Relaxed structures: CrCo2In

In CrCo2In, a fraction x of the In atoms was replaced by Ga. Every composition used one cell of 12 atoms with 3 of these sites, and the atoms and the lattice relaxed.

CrCo2In (I4/mmm), spin-polarized, relaxed in r2SCAN:
{"group": "I4/mmm", "cell": {"a": 4.201, "c": 5.938}, "sites": [["Co", "4d", 0, 0.5, 0.25], ["Cr", "2a", 0, 0, 0], ["In", "2b", 0, 0, 0.5]]}

CrCo2In (I4/mmm), spin-polarized, relaxed in PBEsol:
{"group": "I4/mmm", "cell": {"a": 4.163, "c": 5.882}, "sites": [["Co", "4d", 0, 0.5, 0.25], ["Cr", "2a", 0, 0, 0], ["In", "2b", 0, 0, 0.5]]}

CrCo2In (started in I4/mmm), spin-polarized, relaxed in HSE06 (doubtful):
{"group": "Immm", "cell": {"a": 4.464, "b": 4.465, "c": 6.32}, "sites": [["Co", "4j", 0, 0.5, 0.2501], ["Cr", "2a", 0, 0, 0], ["In", "2c", 0, 0, 0.5]]}

Cr3Co6In2Ga (Immm), spin-polarized, relaxed in r2SCAN:
{"group": "Immm", "cell": {"a": 4.124, "b": 5.88, "c": 12.39}, "sites": [["Co", "4h", 0, 0.2316, 0.5], ["Co", "8l", 0, 0.2601, 0.1607], ["Cr", "2a", 0, 0, 0], ["Cr", "4i", 0, 0, 0.3336], ["Ga", "2d", 0, 0.5, 0], ["In", "4j", 0, 0.5, 0.3348]]}

Cr3Co6In2Ga (Immm), spin-polarized, relaxed in PBEsol:
{"group": "Immm", "cell": {"a": 4.088, "b": 5.85, "c": 12.285}, "sites": [["Co", "4h", 0, 0.2279, 0.5], ["Co", "8l", 0, 0.262, 0.1601], ["Cr", "2a", 0, 0, 0], ["Cr", "4i", 0, 0, 0.3323], ["Ga", "2d", 0, 0.5, 0], ["In", "4j", 0, 0.5, 0.3357]]}

Cr3Co6In2Ga (Immm), spin-polarized, relaxed in HSE06 (doubtful):
{"group": "Immm", "cell": {"a": 4.4, "b": 6.237, "c": 13.183}, "sites": [["Co", "4h", 0, 0.2349, 0.5], ["Co", "8l", 0, 0.2582, 0.1615], ["Cr", "2a", 0, 0, 0], ["Cr", "4i", 0, 0, 0.3293], ["Ga", "2d", 0, 0.5, 0], ["In", "4j", 0, 0.5, 0.3344]]}

Cr3Co6InGa2 (Immm), spin-polarized, relaxed in PBEsol:
{"group": "Immm", "cell": {"a": 4.033, "b": 5.771, "c": 12.101}, "sites": [["Co", "4h", 0, 0.2696, 0.5], ["Co", "8l", 0, 0.2398, 0.1717], ["Cr", "2a", 0, 0, 0], ["Cr", "4i", 0, 0, 0.3342], ["Ga", "4j", 0, 0.5, 0.3307], ["In", "2d", 0, 0.5, 0]]}

CrCo2Ga (I4/mmm), spin-polarized, relaxed in r2SCAN (doubtful: two programs disagree under PBEsol):
{"group": "I4/mmm", "cell": {"a": 4.014, "c": 5.667}, "sites": [["Co", "4d", 0, 0.5, 0.25], ["Cr", "2a", 0, 0, 0], ["Ga", "2b", 0, 0, 0.5]]}

CrCo2Ga (I4/mmm), spin-polarized, relaxed in PBEsol (doubtful: two programs disagree under PBEsol):
{"group": "I4/mmm", "cell": {"a": 3.991, "c": 5.641}, "sites": [["Co", "4d", 0, 0.5, 0.25], ["Cr", "2a", 0, 0, 0], ["Ga", "2b", 0, 0, 0.5]]}

CrCo2Ga (I4/mmm), spin-polarized, relaxed in HSE06 (doubtful):
{"group": "I4/mmm", "cell": {"a": 4.25, "c": 6.007}, "sites": [["Co", "4d", 0, 0.5, 0.25], ["Cr", "2a", 0, 0, 0], ["Ga", "2b", 0, 0, 0.5]]}
